Relaxed structures: Mg2GeSiO6

In Mg2GeSiO6, one Si atom in 4 was replaced by Al, Ga or In. All runs used one cell of 40 atoms, in which the atoms and the lattice relaxed.

Al substituting for Si in Mg2GeSiO6 (R3), 1 in 4, spin-polarized, relaxed in PBE:
{"group": "R3", "cell": {"a": 9.849, "c": 13.83}, "sites": [["Al", "3a", 0, 0, 0.8465], ["Ge", "3a", 0, 0, 0.1547], ["Ge", "9b", 0.1667, 0.3341, 0.4879], ["Mg", "3a", 0, 0, 0.3594], ["Mg", "3a", 0, 0, 0.6423], ["Mg", "9b", 0.166, 0.8321, 0.9714], ["Mg", "9b", 0.167, 0.8323, 0.6922], ["O", "9b", 0.0208, 0.3523, 0.2414], ["O", "9b", 0.022, 0.8551, 0.2427], ["O", "9b", 0.0245, 0.6816, 0.0927], ["O", "9b", 0.0253, 0.1816, 0.0918], ["O", "9b", 0.1503, 0.6695, 0.2418], ["O", "9b", 0.1585, 0.4759, 0.0918], ["O", "9b", 0.1587, 0.0111, 0.7555], ["O", "9b", 0.1785, 0.1522, 0.9132], ["Si", "9b", 0.1667, 0.8331, 0.1764]]}

Ga substituting for Si in Mg2GeSiO6 (R3), 1 in 4, spin-polarized, relaxed in PBE:
{"group": "R3", "cell": {"a": 9.882, "c": 13.866}, "sites": [["Ga", "3a", 0, 0, 0.8497], ["Ge", "3a", 0, 0, 0.155], ["Ge", "9b", 0.0029, 0.5018, 0.1544], ["Mg", "3a", 0, 0, 0.3593], ["Mg", "3a", 0, 0, 0.6428], ["Mg", "9b", 0.1663, 0.8315, 0.6937], ["Mg", "9b", 0.1681, 0.8316, 0.9721], ["O", "9b", 0.0212, 0.3525, 0.2406], ["O", "9b", 0.0224, 0.8557, 0.2426], ["O", "9b", 0.0252, 0.1813, 0.0918], ["O", "9b", 0.0255, 0.6825, 0.0928], ["O", "9b", 0.1515, 0.6701, 0.2411], ["O", "9b", 0.1593, 0.4762, 0.0915], ["O", "9b", 0.1643, 0.0154, 0.7531], ["O", "9b", 0.1748, 0.6941, 0.5812], ["Si", "9b", 0.0004, 0.5004, 0.8428]]}

In substituting for Si in Mg2GeSiO6 (R3), 1 in 4, spin-polarized, relaxed in PBE:
{"group": "R3", "cell": {"a": 9.964, "c": 13.942}, "sites": [["Ge", "3a", 0, 0, 0.1546], ["Ge", "9b", 0.0097, 0.5056, 0.1546], ["In", "3a", 0, 0, 0.8548], ["Mg", "3a", 0, 0, 0.3589], ["Mg", "3a", 0, 0, 0.6418], ["Mg", "9b", 0.1661, 0.8321, 0.6967], ["Mg", "9b", 0.1705, 0.829, 0.973], ["O", "9b", 0.0203, 0.3518, 0.2384], ["O", "9b", 0.0243, 0.8576, 0.2421], ["O", "9b", 0.0258, 0.1807, 0.091], ["O", "9b", 0.0265, 0.6832, 0.0938], ["O", "9b", 0.1569, 0.6731, 0.2392], ["O", "9b", 0.1609, 0.4765, 0.0904], ["O", "9b", 0.1612, 0.6965, 0.5848], ["O", "9b", 0.1733, 0.0222, 0.7503], ["Si", "9b", 0.001, 0.5, 0.8423]]}
